Relaxed structures: Ta4Sn8Pt4PSe31

A second P atom was put on Se sites at different distances from the first, in P-doped TaSn2PtSe8. All runs used one cell of 48 atoms, in which the atoms and the lattice relaxed.

Ta4Sn8Pt4PSe31 (P3m1), relaxed in r2SCAN+rVV10:
{"group": "P3m1", "cell": {"a": 7.434, "c": 24.038}, "sites": [["P", "1a", 0, 0, 0.6988], ["Pt", "1c", "2/3", "1/3", 0.7431], ["Pt", "3d", 0.1648, 0.3296, 0.7423], ["Se", "1a", 0, 0, 0.1879], ["Se", "1a", 0, 0, 0.4477], ["Se", "1a", 0, 0, 0.9223], ["Se", "1b", "1/3", "2/3", 0.0564], ["Se", "1b", "1/3", "2/3", 0.322], ["Se", "1b", "1/3", "2/3", 0.5748], ["Se", "1b", "1/3", "2/3", 0.8007], ["Se", "3d", 0, 0.5, 0.1879], ["Se", "3d", 0.0002, 0.5001, 0.6893], ["Se", "3d", 0.3307, 0.1653, 0.5755], ["Se", "3d", 0.3318, 0.1659, 0.797], ["Se", "3d", 0.332, 0.166, 0.0568], ["Se", "3d", 0.3334, 0.1667, 0.322], ["Se", "3d", 0.5007, 0.0013, 0.4476], ["Se", "3d", 0.5007, 0.0013, 0.9226], ["Sn", "1c", "2/3", "1/3", 0.2548], ["Sn", "1c", "2/3", "1/3", 0.9902], ["Sn", "3d", 0.1667, 0.3333, 0.9894], ["Sn", "3d", 0.1667, 0.3333, 0.2549], ["Ta", "1c", "2/3", "1/3", 0.5128], ["Ta", "3d", 0.1674, 0.3348, 0.5109]]}

Ta4Sn8Pt4PSe31 (P3m1), relaxed in rVV10:
{"group": "P3m1", "cell": {"a": 7.608, "c": 23.629}, "sites": [["P", "1a", 0, 0, 0.7007], ["Pt", "1c", "2/3", "1/3", 0.7459], ["Pt", "3d", 0.1644, 0.3289, 0.7451], ["Se", "1a", 0, 0, 0.1836], ["Se", "1a", 0, 0, 0.4466], ["Se", "1a", 0, 0, 0.9178], ["Se", "1b", "1/3", "2/3", 0.0577], ["Se", "1b", "1/3", "2/3", 0.3233], ["Se", "1b", "1/3", "2/3", 0.5768], ["Se", "1b", "1/3", "2/3", 0.8052], ["Se", "3d", 0.0001, 0.5, 0.1834], ["Se", "3d", 0.0006, 0.5003, 0.6904], ["Se", "3d", 0.3308, 0.1654, 0.5771], ["Se", "3d", 0.3309, 0.1655, 0.0585], ["Se", "3d", 0.3321, 0.166, 0.8016], ["Se", "3d", 0.3337, 0.1668, 0.3233], ["Se", "3d", 0.5007, 0.0014, 0.4459], ["Se", "3d", 0.5013, 0.0026, 0.9182], ["Sn", "1c", "2/3", "1/3", 0.2532], ["Sn", "1c", "2/3", "1/3", 0.9897], ["Sn", "3d", 0.1667, 0.3333, 0.2533], ["Sn", "3d", 0.1667, 0.3334, 0.988], ["Ta", "1c", "2/3", "1/3", 0.5131], ["Ta", "3d", 0.1685, 0.337, 0.5107]]}

Ta2Sn4Pt2PSe15 (Cm), close pair, relaxed in r2SCAN+rVV10:
{"group": "Cm", "cell": {"a": 12.884, "b": 7.462, "c": 23.679, "beta": 90.17}, "sites": [["P", "2a", 0.1673, 0.5, 0.703], ["P", "2a", 0.3334, 0.5, 0.7904], ["Pt", "2a", 0, 0, 0.75], ["Pt", "2a", 0.0027, 0.5, 0.7496], ["Pt", "4b", 0.2509, 0.255, 0.7501], ["Se", "2a", 0.1643, 0, 0.9176], ["Se", "2a", 0.1659, 0.5, 0.1853], ["Se", "2a", 0.166, 0, 0.1851], ["Se", "2a", 0.1666, 0, 0.4487], ["Se", "2a", 0.1671, 0.5, 0.4482], ["Se", "2a", 0.1679, 0.5, 0.9158], ["Se", "2a", 0.1696, 0, 0.6928], ["Se", "2a", 0.3317, 0.5, 0.0532], ["Se", "2a", 0.3323, 0, 0.807], ["Se", "2a", 0.3331, 0, 0.3212], ["Se", "2a", 0.3331, 0.5, 0.5781], ["Se", "2a", 0.3333, 0.5, 0.3212], ["Se", "2a", 0.3335, 0, 0.0521], ["Se", "2a", 0.3342, 0, 0.5772], ["Se", "4b", 0.0819, 0.2534, 0.0525], ["Se", "4b", 0.0832, 0.2498, 0.3212], ["Se", "4b", 0.0848, 0.2513, 0.8035], ["Se", "4b", 0.0851, 0.2509, 0.5779], ["Se", "4b", 0.4142, 0.2544, 0.9159], ["Se", "4b", 0.416, 0.2498, 0.1852], ["Se", "4b", 0.4175, 0.2496, 0.6953], ["Se", "4b", 0.4176, 0.2505, 0.4484], ["Sn", "2a", 0.4986, 0, 0.9824], ["Sn", "2a", 0.4988, 0.5, 0.9859], ["Sn", "2a", 0.4995, 0.5, 0.2531], ["Sn", "2a", 0.4996, 0, 0.2533], ["Sn", "4b", 0.2487, 0.25, 0.9851], ["Sn", "4b", 0.2495, 0.25, 0.2532], ["Ta", "2a", 0.0007, 0.5, 0.5132], ["Ta", "2a", 0.4998, 0.5, 0.5138], ["Ta", "4b", 0.2512, 0.2506, 0.5126]]}

Ta2Sn4Pt2PSe15 (Cm), close pair, relaxed in rVV10:
{"group": "Cm", "cell": {"a": 13.175, "b": 7.626, "c": 23.402, "beta": 90.15}, "sites": [["P", "2a", 0.1673, 0.5, 0.7029], ["P", "2a", 0.3332, 0.5, 0.7937], ["Pt", "2a", 0.0029, 0.5, 0.75], ["Pt", "2a", 0.4991, 0.5, 0.7511], ["Pt", "4b", 0.2507, 0.2565, 0.7509], ["Se", "2a", 0.1648, 0, 0.9155], ["Se", "2a", 0.1659, 0, 0.4472], ["Se", "2a", 0.1661, 0.5, 0.1818], ["Se", "2a", 0.1663, 0.5, 0.4467], ["Se", "2a", 0.1663, 0, 0.1813], ["Se", "2a", 0.1689, 0, 0.6926], ["Se", "2a", 0.1699, 0.5, 0.9133], ["Se", "2a", 0.3322, 0.5, 0.5793], ["Se", "2a", 0.3322, 0.5, 0.0567], ["Se", "2a", 0.3328, 0, 0.8093], ["Se", "2a", 0.3331, 0, 0.3228], ["Se", "2a", 0.3333, 0, 0.5782], ["Se", "2a", 0.3335, 0.5, 0.3227], ["Se", "2a", 0.3349, 0, 0.0549], ["Se", "4b", 0.0822, 0.2548, 0.0555], ["Se", "4b", 0.0834, 0.2494, 0.3228], ["Se", "4b", 0.0845, 0.2509, 0.5788], ["Se", "4b", 0.0845, 0.2515, 0.8061], ["Se", "4b", 0.4144, 0.2563, 0.9134], ["Se", "4b", 0.4164, 0.2496, 0.1816], ["Se", "4b", 0.4171, 0.2504, 0.4465], ["Se", "4b", 0.4171, 0.2498, 0.6946], ["Sn", "2a", 0.4993, 0, 0.9817], ["Sn", "2a", 0.4996, 0.5, 0.9872], ["Sn", "2a", 0.4998, 0.5, 0.2519], ["Sn", "2a", 0.4998, 0, 0.2525], ["Sn", "4b", 0.2494, 0.2497, 0.986], ["Sn", "4b", 0.2498, 0.25, 0.2521], ["Ta", "2a", 0.4983, 0.5, 0.5135], ["Ta", "2a", 0.4992, 0, 0.513], ["Ta", "4b", 0.2513, 0.2509, 0.5119]]}

Ta2Sn4Pt2PSe15 (Pm), middle pair, relaxed in r2SCAN+rVV10:
{"group": "Pm", "cell": {"a": 6.429, "b": 3.725, "c": 23.879, "beta": 90.18}, "sites": [["P", "1b", 0.8365, 0.5, 0.6966], ["Pt", "1a", 0.9989, 0, 0.7383], ["Pt", "1b", 0.5072, 0.5, 0.7401], ["Se", "1a", 0.3304, 0, 0.9212], ["Se", "1a", 0.3322, 0, 0.1881], ["Se", "1a", 0.3359, 0, 0.4493], ["Se", "1a", 0.3363, 0, 0.6868], ["Se", "1a", 0.6648, 0, 0.0565], ["Se", "1a", 0.6666, 0, 0.3232], ["Se", "1a", 0.6712, 0, 0.7945], ["Se", "1a", 0.6716, 0, 0.5782], ["Se", "1b", 0.163, 0.5, 0.0561], ["Se", "1b", 0.1638, 0.5, 0.7973], ["Se", "1b", 0.1663, 0.5, 0.5772], ["Se", "1b", 0.1667, 0.5, 0.3232], ["Se", "1b", 0.8282, 0.5, 0.9211], ["Se", "1b", 0.8323, 0.5, 0.1882], ["Se", "1b", 0.8333, 0.5, 0.4492], ["Sn", "1a", 0.9965, 0, 0.9884], ["Sn", "1a", 0.9994, 0, 0.2556], ["Sn", "1b", 0.4969, 0.5, 0.9891], ["Sn", "1b", 0.4994, 0.5, 0.2556], ["Ta", "1a", 0.002, 0, 0.5125], ["Ta", "1b", 0.5006, 0.5, 0.5138]]}

Ta2Sn4Pt2PSe15 (Pm), middle pair, relaxed in rVV10:
{"group": "Pm", "cell": {"a": 6.576, "b": 3.809, "c": 23.553, "beta": 90.11}, "sites": [["P", "1b", 0.1637, 0.5, 0.3009], ["Pt", "1a", 0.0025, 0, 0.2582], ["Pt", "1b", 0.4927, 0.5, 0.2565], ["Se", "1a", 0.33, 0, 0.2003], ["Se", "1a", 0.3301, 0, 0.421], ["Se", "1a", 0.3329, 0, 0.9417], ["Se", "1a", 0.3334, 0, 0.676], ["Se", "1a", 0.6645, 0, 0.3114], ["Se", "1a", 0.6652, 0, 0.5527], ["Se", "1a", 0.6671, 0, 0.8164], ["Se", "1a", 0.6672, 0, 0.0826], ["Se", "1b", 0.1666, 0.5, 0.8163], ["Se", "1b", 0.1679, 0.5, 0.5529], ["Se", "1b", 0.1716, 0.5, 0.0829], ["Se", "1b", 0.8327, 0.5, 0.676], ["Se", "1b", 0.8354, 0.5, 0.4218], ["Se", "1b", 0.8361, 0.5, 0.1978], ["Se", "1b", 0.8365, 0.5, 0.9424], ["Sn", "1a", 0.002, 0, 0.0129], ["Sn", "1a", 0, 0, 0.7462], ["Sn", "1b", 0.5, 0.5, 0.7464], ["Sn", "1b", 0.5015, 0.5, 0.0114], ["Ta", "1a", 0.9994, 0, 0.4882], ["Ta", "1b", 0.501, 0.5, 0.4869]]}

Ta2Sn4Pt2PSe15 (P3m1), far pair, relaxed in r2SCAN+rVV10:
{"group": "P3m1", "cell": {"a": 7.453, "c": 23.64}, "sites": [["P", "1a", 0, 0, 0.6987], ["P", "1b", "1/3", "2/3", 0.7921], ["Pt", "1c", "2/3", "1/3", 0.7498], ["Pt", "3d", 0.1659, 0.3318, 0.7499], ["Se", "1a", 0, 0, 0.1851], ["Se", "1a", 0, 0, 0.4491], ["Se", "1a", 0, 0, 0.9171], ["Se", "1b", "1/3", "2/3", 0.0529], ["Se", "1b", "1/3", "2/3", 0.3214], ["Se", "1b", "1/3", "2/3", 0.578], ["Se", "3d", 0.0005, 0.5002, 0.6953], ["Se", "3d", 0.005, 0.5025, 0.9155], ["Se", "3d", 0.33, 0.165, 0.5785], ["Se", "3d", 0.3307, 0.1653, 0.8034], ["Se", "3d", 0.3333, 0.1667, 0.3214], ["Se", "3d", 0.3356, 0.1678, 0.0522], ["Se", "3d", 0.5001, 0.0001, 0.1852], ["Se", "3d", 0.5008, 0.0017, 0.4488], ["Sn", "1c", "2/3", "1/3", 0.2533], ["Sn", "1c", "2/3", "1/3", 0.9828], ["Sn", "3d", "1/6", 0.3333, 0.2532], ["Sn", "3d", 0.1667, 0.3335, 0.985], ["Ta", "1c", "2/3", "1/3", 0.5152], ["Ta", "3d", 0.1678, 0.3355, 0.513]]}

Ta2Sn4Pt2PSe15 (P3m1), far pair, relaxed in rVV10:
{"group": "P3m1", "cell": {"a": 7.622, "c": 23.355}, "sites": [["P", "1a", 0, 0, 0.7004], ["P", "1b", "1/3", "2/3", 0.795], ["Pt", "1c", "2/3", "1/3", 0.7503], ["Pt", "3d", 0.1662, 0.3323, 0.7505], ["Se", "1a", 0, 0, 0.1814], ["Se", "1a", 0, 0, 0.4481], ["Se", "1a", 0, 0, 0.9152], ["Se", "1b", "1/3", "2/3", 0.0563], ["Se", "1b", "1/3", "2/3", 0.3229], ["Se", "1b", "1/3", "2/3", 0.5795], ["Se", "3d", 0.0008, 0.5004, 0.6944], ["Se", "3d", 0.0074, 0.5037, 0.9131], ["Se", "3d", 0.3297, 0.1649, 0.5792], ["Se", "3d", 0.3312, 0.1656, 0.8059], ["Se", "3d", 0.3332, 0.1666, 0.323], ["Se", "3d", 0.3368, 0.1684, 0.0553], ["Se", "3d", 0.5001, 0.0003, 0.1816], ["Se", "3d", 0.5011, 0.0022, 0.4469], ["Sn", "1c", "2/3", "1/3", 0.2524], ["Sn", "1c", "2/3", "1/3", 0.9825], ["Sn", "3d", 0.1667, 0.3333, 0.2522], ["Sn", "3d", 0.1667, 0.3333, 0.9861], ["Ta", "1c", "2/3", "1/3", 0.5155], ["Ta", "3d", 0.1697, 0.3395, 0.5121]]}
